Relaxed structures: BiFeO3

In BiFeO3, one Bi atom in 6 was replaced by Mn or Te. All runs used one cell of 30 atoms, in which the atoms and the lattice relaxed.

Mn substituting for Bi in BiFeO3 (R3c), 1 in 6, spin-polarized, relaxed in r2SCAN:
30
Lattice="-5.4932 0 0 2.7466 4.7572 0 0 0 -13.8229" pbc="T T T"
O -0.949 1.765 -13.172
O 1.692 3.053 -13.172
O -0.743 4.696 -13.172
Fe -2.747 1.586 -12.345
Bi 0 3.171 -11.516
O -1.687 0.467 -10.87
O -4.245 1.227 -10.87
O -2.308 3.063 -10.87
Fe 0 0 -10.023
Bi -2.747 1.586 -9.197
O -0.363 1.505 -8.581
O 1.625 3.69 -8.581
O -1.262 4.319 -8.581
Fe 0 3.171 -7.666
Bi 0 0 -6.906
O 1.122 2.099 -6.246
O -1.49 2.736 -6.246
O 0.368 4.679 -6.246
Fe -2.747 1.586 -5.323
Bi 0 3.171 -4.57
O -3.862 0.505 -3.913
O -1.253 1.161 -3.913
O -3.125 3.092 -3.913
Fe 0 0 -3.032
Bi -2.747 1.586 -2.196
O 0.41 1.479 -1.56
O -1.671 3.663 -1.56
O 1.261 4.373 -1.56
Fe 0 3.171 -0.688
Mn 0 0 -0.231

Mn substituting for Bi in BiFeO3 (R3c), 1 in 6, spin-polarized, relaxed in PBEsol:
30
Lattice="-5.4612 0 0 2.7306 4.7296 0 0 0 -13.6443" pbc="T T T"
O -0.945 1.716 -13.031
O 1.717 3.054 -13.031
O -0.772 4.69 -13.031
Fe -2.731 1.577 -12.2
Bi 0 3.153 -11.36
O -1.685 0.45 -10.739
O -4.229 1.234 -10.739
O -2.278 3.045 -10.739
Fe 0 0 -9.914
Bi -2.731 1.577 -9.042
O -0.376 1.498 -8.476
O 1.621 3.655 -8.476
O -1.245 4.306 -8.476
Fe 0 3.153 -7.58
Bi 0 0 -6.78
O 1.107 2.069 -6.166
O -1.492 2.736 -6.166
O 0.385 4.654 -6.166
Fe -2.731 1.577 -5.26
Bi 0 3.153 -4.468
O -3.825 0.488 -3.858
O -1.241 1.173 -3.858
O -3.126 3.068 -3.858
Fe 0 0 -3.017
Bi -2.731 1.577 -2.109
O 0.411 1.463 -1.528
O -1.669 3.642 -1.528
O 1.258 4.354 -1.528
Fe 0 3.153 -0.669
Mn 0 0 -0.255

Mn substituting for Bi in BiFeO3 (R3c), 1 in 6, spin-polarized, relaxed in r2SCAN+rVV10:
30
Lattice="-5.4782 0 0 2.7391 4.7442 0 0 0 -13.719" pbc="T T T"
O -0.94 1.755 -13.075
O 1.689 3.053 -13.075
O -0.75 4.681 -13.075
Fe -2.739 1.581 -12.25
Bi 0 3.163 -11.4
O -1.686 0.466 -10.793
O -4.231 1.227 -10.793
O -2.3 3.051 -10.793
Fe 0 0 -9.953
Bi -2.739 1.581 -9.104
O -0.364 1.5 -8.526
O 1.622 3.679 -8.526
O -1.258 4.31 -8.526
Fe 0 3.163 -7.613
Bi 0 0 -6.837
O 1.116 2.091 -6.208
O -1.486 2.733 -6.208
O 0.371 4.665 -6.208
Fe -2.739 1.581 -5.288
Bi 0 3.163 -4.519
O -3.847 0.502 -3.89
O -1.25 1.162 -3.89
O -3.12 3.081 -3.89
Fe 0 0 -3.011
Bi -2.739 1.581 -2.163
O 0.413 1.475 -1.554
O -1.668 3.649 -1.554
O 1.255 4.365 -1.554
Fe 0 3.163 -0.674
Mn 0 0 -0.214

Te substituting for Bi in BiFeO3 (R3c), 1 in 6, spin-polarized, relaxed in r2SCAN:
30
Lattice="-5.6091 0 0 2.8045 4.8576 0 0 0 -13.9288" pbc="T T T"
O -1.119 2.076 -13.234
O 1.566 2.851 -13.234
O -0.447 4.789 -13.234
Fe -2.805 1.619 -12.389
Bi 0 3.238 -11.608
O -1.684 0.515 -10.91
O -4.321 1.2 -10.91
O -2.409 3.142 -10.91
Fe 0 0 -10.089
Bi -2.805 1.619 -9.309
O -0.355 1.531 -8.611
O 1.656 3.784 -8.611
O -1.301 4.399 -8.611
Fe 0 3.238 -7.758
Bi 0 0 -7.017
O 1.15 2.167 -6.286
O -1.503 2.778 -6.286
O 0.353 4.77 -6.286
Fe -2.805 1.619 -5.432
Bi 0 3.238 -4.701
O -3.925 0.547 -3.948
O -1.315 1.185 -3.948
O -3.173 3.126 -3.948
Fe 0 0 -3.195
Bi -2.805 1.619 -2.361
O 0.348 1.46 -1.54
O -1.715 3.826 -1.54
O 1.366 4.43 -1.54
Fe 0 3.238 -0.608
Te 0 0 -0.249

Te substituting for Bi in BiFeO3 (R3c), 1 in 6, spin-polarized, relaxed in PBEsol:
30
Lattice="-5.5624 0 0 2.7812 4.8172 0 0 0 -13.6394" pbc="T T T"
O -1.077 2.002 -12.993
O 1.586 2.884 -12.993
O -0.509 4.749 -12.993
Fe -2.781 1.606 -12.147
Bi 0 3.211 -11.276
O -1.696 0.472 -10.716
O -4.306 1.233 -10.716
O -2.342 3.113 -10.716
Fe 0 0 -9.9
Bi -2.781 1.606 -9.045
O -0.397 1.522 -8.464
O 1.662 3.712 -8.464
O -1.265 4.4 -8.464
Fe 0 3.211 -7.608
Bi 0 0 -6.811
O 1.12 2.108 -6.175
O -1.516 2.793 -6.175
O 0.395 4.734 -6.175
Fe -2.781 1.606 -5.321
Bi 0 3.211 -4.543
O -3.882 0.508 -3.874
O -1.28 1.201 -3.874
O -3.181 3.108 -3.874
Fe 0 0 -3.122
Bi -2.781 1.606 -2.23
O 0.379 1.459 -1.518
O -1.707 3.76 -1.518
O 1.329 4.416 -1.518
Fe 0 3.211 -0.599
Te 0 0 -0.155

Te substituting for Bi in BiFeO3 (R3c), 1 in 6, spin-polarized, relaxed in r2SCAN+rVV10:
30
Lattice="-5.5875 0 0 2.7938 4.8389 0 0 0 -13.734" pbc="T T T"
O -1.104 2.041 -13.075
O 1.578 2.863 -13.075
O -0.474 4.774 -13.075
Fe -2.794 1.613 -12.221
Bi 0 3.226 -11.423
O -1.69 0.498 -10.774
O -4.311 1.214 -10.774
O -2.38 3.126 -10.774
Fe 0 0 -9.956
Bi -2.794 1.613 -9.142
O -0.371 1.524 -8.503
O 1.66 3.756 -8.503
O -1.289 4.399 -8.503
Fe 0 3.226 -7.649
Bi 0 0 -6.882
O 1.135 2.145 -6.204
O -1.504 2.784 -6.204
O 0.369 4.749 -6.204
Fe -2.794 1.613 -5.351
Bi 0 3.226 -4.591
O -3.904 0.531 -3.894
O -1.302 1.193 -3.894
O -3.176 3.115 -3.894
Fe 0 0 -3.14
Bi -2.794 1.613 -2.273
O 0.373 1.444 -1.527
O -1.729 3.794 -1.527
O 1.357 4.44 -1.527
Fe 0 3.226 -0.632
Te 0 0 -0.196
